Crystal record: YPt2Ag (I4/mmm)

This crystal was derived from YPt2Cu (I4/mmm) by replacing Cu by Ag.

We optimised the atoms and lattice with plane-wave r2SCAN in our DFT code, keeping the symmetry. For comparison we relaxed it with PBEsol (our DFT code).

Computing times, on virtual CPUs of a shared AMD EPYC server
Method | k-points | One run
r2SCAN (our DFT code) | 12×12×12 | 64 s on 1 CPU
PBEsol (our DFT code) | 12×12×12 | 27 s on 1 CPU
r2SCAN+SOC (our DFT code) | 12×12×12 | 66 s on 2 CPUs
HSE06 (our DFT code) | 10×10×10 | 42 s on 8 CPUs
M06-SX (VASP) | 10×10×10 | not given
One run is the wall time to compute the 4-atom cell from scratch, at fixed geometry with those k-points, plus any analysis of its bands, orbitals and charges, which differs between methods. M06-SX (VASP) takes its exact exchange from every second k-point along each axis.

The plasma energy is the unscreened one, from the bands' slopes on the Fermi surface, which was sampled on a fine grid of its own, and not on the k-mesh. It is not the plasmon's energy, which is shifted by transitions between bands. Among metals that have been measured, Drude fits to optical data mostly come within 10% of such values for simple and noble metals. They are up to about 40% lower for transition metals and their compounds, and lower still for strongly correlated ones. The mean over directions is a root mean square. Spin-orbit coupling can matter with Pt: in tests on metals with 5d elements, it lowered the plasma energy by 5% typically and 17% at most. The resistivity is only the part that phonons cause in a perfect, ordered crystal, by the Boltzmann equation with harmonic phonons and no thermal expansion. In tests, half of 74 compounds measured 1.1 to 2 times r2SCAN's value, or 1.2 to 2.1 times PBEsol's, in part from their defects. A quarter measured more, carbides often several times as much, and a few about a third less than was computed. Spin-orbit coupling is left out, and can matter with Pt: in tests with Ta, W, Re, Ir and Pt, leaving it out put the resistivity 4 to 36% low. The mean over directions is the inverse of the mean conductivity, and is near a polycrystal's value.

The crystal is tetragonal (I4/mmm). Its primitive cell in fractional coordinates:
a, b, c = 5.012, 5.012, 5.012 Å; α, β, γ = 129.81°, 129.81°, 73.71°
Ag 0.5 0.5 0
Y 0 0 0
Pt 0.75 0.25 0.5
Pt 0.25 0.75 0.5

At 0 K, r2SCAN finds no imaginary vibration in a supercell of 256 atoms, though the machine-learned potential PET-OMAD-S finds a vibration that is very soft or unstable.

Property | Method and value
Formation energy (eV/atom) | r2SCAN gives −0.827, PBEsol gives −0.752
Volume per atom (Å³) | r2SCAN gives 18.12, PBEsol gives 17.60
Resistivity from phonons at 300 K (mean over directions), in μΩ cm | r2SCAN gives 8.9, PBEsol gives 9.1
Drude plasma energy (mean over directions), in eV | r2SCAN gives 4.94, PBEsol gives 4.82

It has no band gap in r2SCAN. It has none in HSE06 or M06-SX either.